Crystal record: Fe5Pd2PtNi2 (P4mm)

Fe5Pd2PtNi2 was built from Fe5Co2PtNi2 (P4mm; itself made from CoFe by substitution) by replacing Co by Pd.

Structure relaxed by r2SCAN in our DFT code. Relaxed separately: PBEsol (our DFT code) and the machine-learned potential PET-OMat-S.

Computing times, on virtual CPUs of a shared Intel Xeon (Granite Rapids) server
Method | k-points | One run
r2SCAN (our DFT code) | 13×13×2 | 1.9 min on 12 CPUs
r2SCAN (GPAW) | 13×13×2 | not given
PBEsol (our DFT code) | 13×13×2 | 80 s on 12 CPUs
rSCAN (VASP) | 13×13×2 | not given
PET-OMat-S | n/a | under 1 s on 1 CPU
One run is the wall time to compute the 10-atom cell from scratch, at fixed geometry with those k-points, plus any analysis of its bands, orbitals and charges, which differs between methods.

r2SCAN tends to overstate a metal's moments. The spins were started parallel, and another order may lie lower.

data_Fe5Pd2PtNi2
_symmetry_space_group_name_H-M 'P4mm'
_symmetry_Int_Tables_number 99
_cell_length_a 2.658
_cell_length_b 2.658
_cell_length_c 18.107
_cell_angle_alpha 90
_cell_angle_beta 90
_cell_angle_gamma 90
loop_
_atom_site_label
_atom_site_fract_x
_atom_site_fract_y
_atom_site_fract_z
Fe1 0 0 0.9998
Fe2 0 0 0.1839
Fe3 0 0 0.3947
Fe4 0 0 0.6055
Fe5 0 0 0.8161
Pd1 0.5 0.5 0.5005
Pd2 0.5 0.5 0.7109
Ni1 0.5 0.5 0.0909
Ni2 0.5 0.5 0.9085
Pt1 0.5 0.5 0.2892

Property | Method and value
Formation energy (eV/atom) | r2SCAN gives −0.132, PBEsol gives −0.044, PET-OMat-S gives −0.075
Spin moment per atom (μB) | r2SCAN gives 1.78, PBEsol gives 1.63
Volume per atom (Å³) | r2SCAN gives 12.80, PBEsol gives 12.34, PET-OMat-S gives 12.56
Bulk modulus (GPa) | PET-OMat-S gives 148

It has no band gap in r2SCAN, and the states at the Fermi level are mainly Fe d. The force field EAM has no result, as it relaxes the parent to another structure.

At 0 K, PET-OMat-S finds no imaginary vibration at the zone centre.